Relaxed structures: ZrTa2C3

One point defect at a time was put into ZrTa2C3: Ta-on-Zr antisite; Ta vacancy (site 1 of 2); H interstitial. The perfect cell has 36 atoms. Its lattice was held, and the atoms relaxed.

ZrTa2C3 (C2/c), relaxed in r2SCAN:
{"group": "C2/c", "cell": {"a": 5.562, "b": 9.624, "c": 5.55, "beta": 109.53}, "sites": [["C", "4d", 0.25, 0.25, 0.5], ["C", "8f", 0.2401, 0.0865, 0.9974], ["Ta", "4e", 0, 0.084, 0.25], ["Ta", "4e", 0, 0.2505, 0.75], ["Zr", "4e", 0, 0.4182, 0.25]]}

ZrTa2C3 (C2/c), relaxed in PBEsol:
{"group": "C2/c", "cell": {"a": 5.527, "b": 9.564, "c": 5.516, "beta": 109.56}, "sites": [["C", "4d", 0.25, 0.25, 0.5], ["C", "8f", 0.2408, 0.0863, 0.9976], ["Ta", "4e", 0, 0.0838, 0.25], ["Ta", "4e", 0, 0.251, 0.75], ["Zr", "4e", 0, 0.4181, 0.25]]}

A neutral Ta-on-Zr antisite in ZrTa2C3 (C2/c), 36-atom cell, relaxed in r2SCAN:
36
Lattice="-0.9264 -4.812 -5.2304 -0.9264 4.812 -5.2304 7.4169 0 -5.2314" pbc="T T T"
Ta 5.106 -0.808 -14.373
C 3.302 -0.831 -13.059
C 5.999 0.798 -13.066
Ta 4.177 -2.407 -11.766
Zr 1.392 -0.787 -11.771
Ta 4.184 0.803 -11.768
C 5.093 -0.831 -10.486
C 5.104 2.403 -10.46
C 5.154 -3.977 -10.446
C 2.37 0.834 -10.449
Ta 6.033 -2.402 -9.151
Ta 3.246 -0.806 -9.154
Zr 0.455 0.794 -9.159
Ta 3.246 2.41 -9.154
Zr 6.037 0.794 -9.149
C 4.122 0.834 -7.858
C -1.372 -2.373 -7.818
C 4.174 -2.407 -7.845
C 1.399 -0.831 -7.822
C 1.388 2.403 -7.847
Ta -0.463 -3.997 -6.538
Ta 2.314 -2.407 -6.541
Ta -0.463 -0.794 -6.538
Zr 5.099 -0.787 -6.537
Ta 2.307 0.803 -6.54
Ta -0.463 2.388 -6.538
C 0.446 -2.373 -5.258
C 3.189 -0.831 -5.249
C 0.493 0.798 -5.242
C 3.244 2.405 -5.233
C 0.411 3.978 -5.246
Ta 1.386 -0.808 -3.934
Zr 4.172 0.788 -3.923
Ta 1.385 2.41 -3.926
C -0.409 -0.834 -2.6
C 2.264 0.835 -2.632

A neutral Ta-on-Zr antisite in ZrTa2C3 (C2/c), 36-atom cell, relaxed in PBEsol:
36
Lattice="-0.9194 -4.7822 -5.1971 -0.9194 4.7822 -5.1971 7.3718 0 -5.2001" pbc="T T T"
Ta 5.075 -0.801 -14.286
C 3.281 -0.825 -12.979
C 5.966 0.793 -12.985
Zr 1.387 -0.783 -11.697
Ta 4.159 0.798 -11.694
C 5.121 -3.955 -10.382
C 5.064 -0.825 -10.419
C 2.354 0.828 -10.385
C 5.074 2.39 -10.395
Ta 5.998 -2.385 -9.092
Ta 3.228 -0.8 -9.097
Zr 0.455 0.79 -9.102
Zr 6 0.79 -9.091
Ta 3.228 2.4 -9.097
C -1.362 -2.36 -7.77
C 4.15 -2.393 -7.796
C 1.391 -0.825 -7.775
C 4.101 0.828 -7.808
C 1.381 2.39 -7.798
Ta -0.458 -3.976 -6.497
Ta 2.301 -2.396 -6.502
Ta -0.458 -0.787 -6.497
Zr 5.068 -0.783 -6.496
Ta 2.296 0.798 -6.499
Ta -0.458 2.372 -6.497
Ta 5.073 2.386 -6.495
C 0.446 -2.36 -5.223
C 3.174 -0.825 -5.215
C 0.489 0.793 -5.208
C 3.225 2.389 -5.2
C 0.412 3.955 -5.212
Ta 1.38 -0.801 -3.907
Zr 4.147 0.784 -3.9
Ta 1.376 2.397 -3.904
C -0.409 -0.827 -2.584
C 2.253 0.827 -2.614

A neutral Ta vacancy (site 1 of 2) in ZrTa2C3 (C2/c), 36-atom cell, relaxed in r2SCAN:
35
Lattice="-0.9264 -4.812 -5.2304 -0.9264 4.812 -5.2304 7.4169 0 -5.2314" pbc="T T T"
C 3.292 -0.825 -13.065
C 5.967 0.825 -13.106
Ta 4.183 0.811 -11.807
Zr 1.347 -0.778 -11.728
C 2.321 -2.407 -10.459
C 5.045 -0.83 -10.481
C 5.092 2.408 -10.477
C 5.105 -3.972 -10.437
C 2.368 0.836 -10.449
Ta 6.055 -2.453 -9.258
Ta 6.037 4.056 -9.256
Ta 3.246 -0.822 -9.154
Zr 0.425 0.786 -9.17
Ta 3.246 2.42 -9.154
Zr 6.067 0.786 -9.138
Ta 0.437 -2.453 -9.05
C 1.387 -3.972 -7.87
C 4.123 0.836 -7.858
C 6.893 2.48 -7.901
C 4.171 -2.407 -7.849
C 1.446 -0.83 -7.826
C 1.4 2.408 -7.83
Zr 5.144 -0.778 -6.579
Ta 5.168 2.394 -6.596
Ta 2.25 -2.418 -6.481
Zr -0.463 -0.826 -6.538
Ta 2.309 0.811 -6.501
Ta -0.463 2.451 -6.538
C 0.525 -2.332 -5.176
C 3.2 -0.825 -5.243
C 0.525 0.825 -5.201
C 0.435 3.88 -5.174
Zr 4.172 0.797 -3.923
Ta 1.381 -0.756 -3.821
C -0.434 -0.932 -2.672

A neutral Ta vacancy (site 1 of 2) in ZrTa2C3 (C2/c), 36-atom cell, relaxed in PBEsol:
35
Lattice="-0.9194 -4.7822 -5.1971 -0.9194 4.7822 -5.1971 7.3718 0 -5.2001" pbc="T T T"
C 3.272 -0.818 -12.984
C 5.937 0.82 -13.02
Zr 1.347 -0.776 -11.66
Ta 4.158 0.804 -11.722
C 5.08 -3.949 -10.377
C 2.309 -2.392 -10.394
C 5.02 -0.821 -10.413
C 2.354 0.828 -10.385
C 5.064 2.392 -10.408
Ta 6.014 -2.429 -9.188
Ta 5.998 4.028 -9.187
Ta 3.228 -0.812 -9.097
Zr 0.429 0.782 -9.114
Zr 6.027 0.782 -9.08
Ta 3.228 2.407 -9.097
Ta 0.441 -2.429 -9.005
C 1.375 -3.949 -7.816
C 4.146 -2.392 -7.799
C 1.435 -0.821 -7.78
C 4.101 0.828 -7.808
C 1.391 2.392 -7.786
C 6.86 2.457 -7.846
Ta 2.249 -2.404 -6.451
Zr -0.458 -0.817 -6.497
Zr 5.108 -0.776 -6.533
Ta 2.297 0.804 -6.471
Ta -0.458 2.422 -6.497
Ta 5.125 2.378 -6.545
C 0.515 -2.325 -5.15
C 3.183 -0.818 -5.209
C 0.518 0.82 -5.173
C 0.434 3.867 -5.149
Zr 4.147 0.792 -3.9
Ta 1.377 -0.754 -3.81
C -0.431 -0.915 -2.647

A neutral H interstitial in ZrTa2C3 (C2/c), 36-atom cell, relaxed in r2SCAN:
37
Lattice="-0.9264 -4.812 -5.2304 -0.9264 4.812 -5.2304 7.4169 0 -5.2314" pbc="T T T"
C 5.966 0.847 -13.141
Ta 4.155 0.833 -11.811
C 5.139 -3.964 -10.489
C 2.317 -2.368 -10.49
C 5.036 -0.808 -10.515
C 2.357 0.853 -10.491
C 5.083 2.424 -10.509
Ta 3.245 -0.805 -9.255
Zr 0.427 0.837 -9.261
Ta 6.01 -2.381 -9.185
Zr 6.002 0.808 -9.195
Ta 3.221 2.43 -9.185
Ta 6.016 4.019 -9.208
C 4.161 -2.383 -7.887
C 1.448 -0.875 -7.911
C 4.106 0.859 -7.896
C 1.379 2.419 -7.891
C 6.933 2.42 -7.899
C 4.21 4.001 -7.882
H 0.968 0.059 -7.496
Ta 2.319 -2.419 -6.578
Zr 5.076 -0.767 -6.582
Ta -0.466 2.417 -6.589
Ta 5.103 2.424 -6.592
Zr 2.298 4.056 -6.59
Zr -0.548 -0.799 -6.541
Ta 2.402 0.941 -6.487
C 0.449 -2.388 -5.286
C 3.182 -0.799 -5.294
C 0.495 0.84 -5.276
C 0.396 3.997 -5.294
Ta 1.384 -0.768 -3.982
Zr 4.174 0.81 -3.953
Ta 1.33 2.404 -3.979
C 2.251 0.859 -2.675
C -0.431 -0.818 -2.648
Ta 0.439 0.821 -1.365

A neutral H interstitial in ZrTa2C3 (C2/c), 36-atom cell, relaxed in PBEsol:
37
Lattice="-0.9194 -4.7822 -5.1971 -0.9194 4.7822 -5.1971 7.3718 0 -5.2001" pbc="T T T"
C 5.936 0.838 -13.059
Ta 4.132 0.824 -11.738
C 5.106 -3.941 -10.426
C 2.306 -2.358 -10.426
C 5.005 -0.806 -10.448
C 2.343 0.845 -10.43
C 5.056 2.408 -10.444
Ta 3.228 -0.789 -9.178
Zr 0.431 0.831 -9.205
Ta 5.977 -2.363 -9.132
Zr 5.971 0.801 -9.142
Ta 3.208 2.42 -9.136
Ta 5.981 3.995 -9.149
C 1.434 -0.855 -7.854
C 6.892 2.404 -7.85
C 4.136 -2.368 -7.838
C 4.091 0.85 -7.847
C 1.373 2.404 -7.843
C 4.184 3.977 -7.833
H 0.923 0.099 -7.444
Ta 2.302 -2.4 -6.536
Zr -0.539 -0.796 -6.501
Zr 5.053 -0.765 -6.542
Ta 2.379 0.909 -6.461
Ta -0.465 2.397 -6.545
Ta 5.069 2.403 -6.549
Zr 2.289 4.026 -6.549
C 0.447 -2.373 -5.253
C 3.171 -0.796 -5.257
C 0.399 3.972 -5.262
C 0.494 0.835 -5.242
Ta 1.375 -0.768 -3.952
Ta 1.333 2.396 -3.955
Zr 4.147 0.806 -3.931
C 2.243 0.851 -2.658
C -0.427 -0.812 -2.632
Ta 0.439 0.815 -1.356
